Relaxed structures: ZrRuCoSi2

In ZrRuCoSi2, every Co atom was replaced by Ni, Pd or Ir. Each began in the structure of ZrRuCoSi2, and the atoms and the lattice relaxed within its symmetry.

ZrRuCoSi2 (I-4m2), relaxed in LDA (GPAW):
{"group": "I-4m2", "cell": {"a": 3.837, "c": 9.515}, "sites": [["Co", "2c", 0, 0.5, 0.25], ["Ru", "2d", 0, 0.5, 0.75], ["Si", "4e", 0, 0, 0.3777], ["Zr", "2a", 0, 0, 0]]}

ZrRuCoSi2 (I-4m2), relaxed in LAK (VASP):
{"group": "I-4m2", "cell": {"a": 3.915, "c": 9.64}, "sites": [["Co", "2c", 0, 0.5, 0.25], ["Ru", "2d", 0, 0.5, 0.75], ["Si", "4e", 0, 0, 0.3775], ["Zr", "2a", 0, 0, 0]]}

ZrRuCoSi2 (I-4m2), relaxed in r2SCAN-L (VASP):
{"group": "I-4m2", "cell": {"a": 3.89, "c": 9.611}, "sites": [["Co", "2c", 0, 0.5, 0.25], ["Ru", "2d", 0, 0.5, 0.75], ["Si", "4e", 0, 0, 0.3781], ["Zr", "2a", 0, 0, 0]]}

ZrRuCoSi2 (I-4m2), relaxed in HISS (our DFT code):
{"group": "I-4m2", "cell": {"a": 3.875, "c": 9.419}, "sites": [["Co", "2c", 0, 0.5, 0.25], ["Ru", "2d", 0, 0.5, 0.75], ["Si", "4e", 0, 0, 0.3743], ["Zr", "2a", 0, 0, 0]]}

ZrRuCoSi2 (I-4m2), relaxed in HSE06 (our DFT code):
{"group": "I-4m2", "cell": {"a": 3.879, "c": 9.499}, "sites": [["Co", "2c", 0, 0.5, 0.25], ["Ru", "2d", 0, 0.5, 0.75], ["Si", "4e", 0, 0, 0.3753], ["Zr", "2a", 0, 0, 0]]}

ZrRuNiSi2 (I-4m2), relaxed in LAK (VASP):
{"group": "I-4m2", "cell": {"a": 3.851, "c": 9.985}, "sites": [["Ni", "2c", 0, 0.5, 0.25], ["Ru", "2d", 0, 0.5, 0.75], ["Si", "4e", 0, 0, 0.3828], ["Zr", "2a", 0, 0, 0]]}

ZrRuNiSi2 (I-4m2), relaxed in r2SCAN-L (VASP):
{"group": "I-4m2", "cell": {"a": 3.826, "c": 9.954}, "sites": [["Ni", "2c", 0, 0.5, 0.25], ["Ru", "2d", 0, 0.5, 0.75], ["Si", "4e", 0, 0, 0.3832], ["Zr", "2a", 0, 0, 0]]}

ZrRuNiSi2 (I-4m2), relaxed in HISS (our DFT code):
{"group": "I-4m2", "cell": {"a": 3.796, "c": 9.826}, "sites": [["Ni", "2c", 0, 0.5, 0.25], ["Ru", "2d", 0, 0.5, 0.75], ["Si", "4e", 0, 0, 0.3812], ["Zr", "2a", 0, 0, 0]]}

ZrRuNiSi2 (I-4m2), relaxed in HSE06 (our DFT code):
{"group": "I-4m2", "cell": {"a": 3.805, "c": 9.893}, "sites": [["Ni", "2c", 0, 0.5, 0.25], ["Ru", "2d", 0, 0.5, 0.75], ["Si", "4e", 0, 0, 0.3817], ["Zr", "2a", 0, 0, 0]]}

ZrRuPdSi2 (I-4m2), relaxed in r2SCAN (our DFT code):
{"group": "I-4m2", "cell": {"a": 3.935, "c": 9.998}, "sites": [["Pd", "2c", 0, 0.5, 0.25], ["Ru", "2d", 0, 0.5, 0.75], ["Si", "4e", 0, 0, 0.3842], ["Zr", "2a", 0, 0, 0]]}

ZrRuPdSi2 (I-4m2), relaxed in PBEsol (our DFT code):
{"group": "I-4m2", "cell": {"a": 3.911, "c": 9.976}, "sites": [["Pd", "2c", 0, 0.5, 0.25], ["Ru", "2d", 0, 0.5, 0.75], ["Si", "4e", 0, 0, 0.3845], ["Zr", "2a", 0, 0, 0]]}

ZrRuPdSi2 (I-4m2), relaxed in LDA (GPAW):
{"group": "I-4m2", "cell": {"a": 3.886, "c": 9.919}, "sites": [["Pd", "2c", 0, 0.5, 0.25], ["Ru", "2d", 0, 0.5, 0.75], ["Si", "4e", 0, 0, 0.3846], ["Zr", "2a", 0, 0, 0]]}

ZrRuPdSi2 (I-4m2), relaxed in LAK (VASP):
{"group": "I-4m2", "cell": {"a": 3.972, "c": 10.068}, "sites": [["Pd", "2c", 0, 0.5, 0.25], ["Ru", "2d", 0, 0.5, 0.75], ["Si", "4e", 0, 0, 0.385], ["Zr", "2a", 0, 0, 0]]}

ZrRuPdSi2 (I-4m2), relaxed in r2SCAN-L (VASP):
{"group": "I-4m2", "cell": {"a": 3.946, "c": 10.035}, "sites": [["Pd", "2c", 0, 0.5, 0.25], ["Ru", "2d", 0, 0.5, 0.75], ["Si", "4e", 0, 0, 0.3854], ["Zr", "2a", 0, 0, 0]]}

ZrRuPdSi2 (I-4m2), relaxed in HISS (our DFT code):
{"group": "I-4m2", "cell": {"a": 3.91, "c": 9.923}, "sites": [["Pd", "2c", 0, 0.5, 0.25], ["Ru", "2d", 0, 0.5, 0.75], ["Si", "4e", 0, 0, 0.3837], ["Zr", "2a", 0, 0, 0]]}

ZrRuPdSi2 (I-4m2), relaxed in HSE06 (our DFT code):
{"group": "I-4m2", "cell": {"a": 3.919, "c": 9.973}, "sites": [["Pd", "2c", 0, 0.5, 0.25], ["Ru", "2d", 0, 0.5, 0.75], ["Si", "4e", 0, 0, 0.3839], ["Zr", "2a", 0, 0, 0]]}

ZrRuIrSi2 (I-4m2), relaxed in PBEsol (our DFT code):
{"group": "I-4m2", "cell": {"a": 3.997, "c": 9.575}, "sites": [["Ir", "2c", 0, 0.5, 0.25], ["Ru", "2d", 0, 0.5, 0.75], ["Si", "4e", 0, 0, 0.3788], ["Zr", "2a", 0, 0, 0]]}

ZrRuIrSi2 (I-4m2), relaxed in LDA (GPAW):
{"group": "I-4m2", "cell": {"a": 3.973, "c": 9.526}, "sites": [["Ir", "2c", 0, 0.5, 0.25], ["Ru", "2d", 0, 0.5, 0.75], ["Si", "4e", 0, 0, 0.3791], ["Zr", "2a", 0, 0, 0]]}

ZrRuIrSi2 (I-4m2), relaxed in LAK (VASP):
{"group": "I-4m2", "cell": {"a": 4.047, "c": 9.612}, "sites": [["Ir", "2c", 0, 0.5, 0.25], ["Ru", "2d", 0, 0.5, 0.75], ["Si", "4e", 0, 0, 0.3782], ["Zr", "2a", 0, 0, 0]]}

ZrRuIrSi2 (I-4m2), relaxed in r2SCAN-L (VASP):
{"group": "I-4m2", "cell": {"a": 4.035, "c": 9.599}, "sites": [["Ir", "2c", 0, 0.5, 0.25], ["Ru", "2d", 0, 0.5, 0.75], ["Si", "4e", 0, 0, 0.3792], ["Zr", "2a", 0, 0, 0]]}

ZrRuIrSi2 (I-4m2), relaxed in HISS (our DFT code):
{"group": "I-4m2", "cell": {"a": 4.001, "c": 9.484}, "sites": [["Ir", "2c", 0, 0.5, 0.25], ["Ru", "2d", 0, 0.5, 0.75], ["Si", "4e", 0, 0, 0.3769], ["Zr", "2a", 0, 0, 0]]}

ZrRuIrSi2 (I-4m2), relaxed in HSE06 (our DFT code):
{"group": "I-4m2", "cell": {"a": 4.008, "c": 9.542}, "sites": [["Ir", "2c", 0, 0.5, 0.25], ["Ru", "2d", 0, 0.5, 0.75], ["Si", "4e", 0, 0, 0.3774], ["Zr", "2a", 0, 0, 0]]}

ZrRuIrSi2 (I-4m2), held on the lattice of ZrRuCoSi2, relaxed in r2SCAN (our DFT code):
{"group": "I-4m2", "cell": {"a": 3.883, "c": 9.581}, "sites": [["Ir", "2c", 0, 0.5, 0.25], ["Ru", "2d", 0, 0.5, 0.75], ["Si", "4e", 0, 0, 0.3813], ["Zr", "2a", 0, 0, 0]]}

ZrRuIrSi2 (I-4m2), held on the lattice of ZrRuCoSi2, relaxed in PBEsol (our DFT code):
{"group": "I-4m2", "cell": {"a": 3.861, "c": 9.571}, "sites": [["Ir", "2c", 0, 0.5, 0.25], ["Ru", "2d", 0, 0.5, 0.75], ["Si", "4e", 0, 0, 0.3823], ["Zr", "2a", 0, 0, 0]]}

ZrRuIrSi2 (I-4m2), held on the lattice of ZrRuCoSi2, relaxed in LDA (GPAW):
{"group": "I-4m2", "cell": {"a": 3.837, "c": 9.515}, "sites": [["Ir", "2c", 0, 0.5, 0.25], ["Ru", "2d", 0, 0.5, 0.75], ["Si", "4e", 0, 0, 0.3827], ["Zr", "2a", 0, 0, 0]]}

ZrRuIrSi2 (I-4m2), held on the lattice of ZrRuCoSi2, relaxed in LAK (VASP):
{"group": "I-4m2", "cell": {"a": 3.915, "c": 9.64}, "sites": [["Ir", "2c", 0, 0.5, 0.25], ["Ru", "2d", 0, 0.5, 0.75], ["Si", "4e", 0, 0, 0.3811], ["Zr", "2a", 0, 0, 0]]}

ZrRuIrSi2 (I-4m2), held on the lattice of ZrRuCoSi2, relaxed in r2SCAN-L (VASP):
{"group": "I-4m2", "cell": {"a": 3.89, "c": 9.611}, "sites": [["Ir", "2c", 0, 0.5, 0.25], ["Ru", "2d", 0, 0.5, 0.75], ["Si", "4e", 0, 0, 0.3826], ["Zr", "2a", 0, 0, 0]]}

ZrRuIrSi2 (I-4m2), held on the lattice of ZrRuCoSi2, relaxed in HISS (our DFT code):
{"group": "I-4m2", "cell": {"a": 3.875, "c": 9.418}, "sites": [["Ir", "2c", 0, 0.5, 0.25], ["Ru", "2d", 0, 0.5, 0.75], ["Si", "4e", 0, 0, 0.3798], ["Zr", "2a", 0, 0, 0]]}

ZrRuIrSi2 (I-4m2), held on the lattice of ZrRuCoSi2, relaxed in HSE06 (our DFT code):
{"group": "I-4m2", "cell": {"a": 3.879, "c": 9.498}, "sites": [["Ir", "2c", 0, 0.5, 0.25], ["Ru", "2d", 0, 0.5, 0.75], ["Si", "4e", 0, 0, 0.3803], ["Zr", "2a", 0, 0, 0]]}
